Hf2FeSi2 (C2/m)

The starting structure is a calculated one, made by putting other elements into a structure from the Materials Project or the Crystallography Open Database and relaxing it with the learned potential PET-OMat.

Structure relaxed by PBEsol in the program VASP. Relaxed separately: the machine-learned potential PET-OMat-S.

Computing times, on virtual CPUs of a shared Intel Xeon server
Method | k-points | One run
PBEsol (VASP) | 9×9×4 | 4.7 min on 2 CPUs
r2SCAN (VASP) | 9×9×4 | 9 min on 2 CPUs
PET-OMat-S | n/a | under 1 s on 1 CPU
One run is the wall time to compute the 10-atom cell from scratch, at fixed geometry with those k-points, plus any analysis of its bands, orbitals and charges, which differs between methods.

The properties listed below are for a state with no moment on Fe. The density of states is a broadened average over interpolated bands, and can be 20% or more from the value at the Fermi level itself.

Property | PBEsol | PET-OMat-S
Formation energy (eV/atom) | −0.886 | −0.803
Volume per atom (Å³) | 15.24 | 15.65
Bulk modulus (GPa) | n/a | 170
Density of states at E_F (states/eV per atom) | 0.50 | n/a

It has no band gap in PBEsol, and the states at the Fermi level are mainly Fe d and Hf d.

At 0 K, PET-OMat-S finds no imaginary vibration in a supercell of 40 atoms.

The crystal is monoclinic (C2/m). Its primitive cell in fractional coordinates:
a, b, c = 5.207, 5.207, 9.291 Å; α, β, γ = 116.31°, 116.31°, 43.5°
Si 0.353 0.353 0.9276
Si 0.647 0.647 0.0724
Si 0.4872 0.4872 0.6249
Si 0.5128 0.5128 0.3751
Fe 0.2763 0.2763 0.1251
Fe 0.7237 0.7237 0.8749
Hf 0.0002 0.0002 0.1732
Hf 0.9998 0.9998 0.8268
Hf 0.1864 0.1864 0.6005
Hf 0.8136 0.8136 0.3995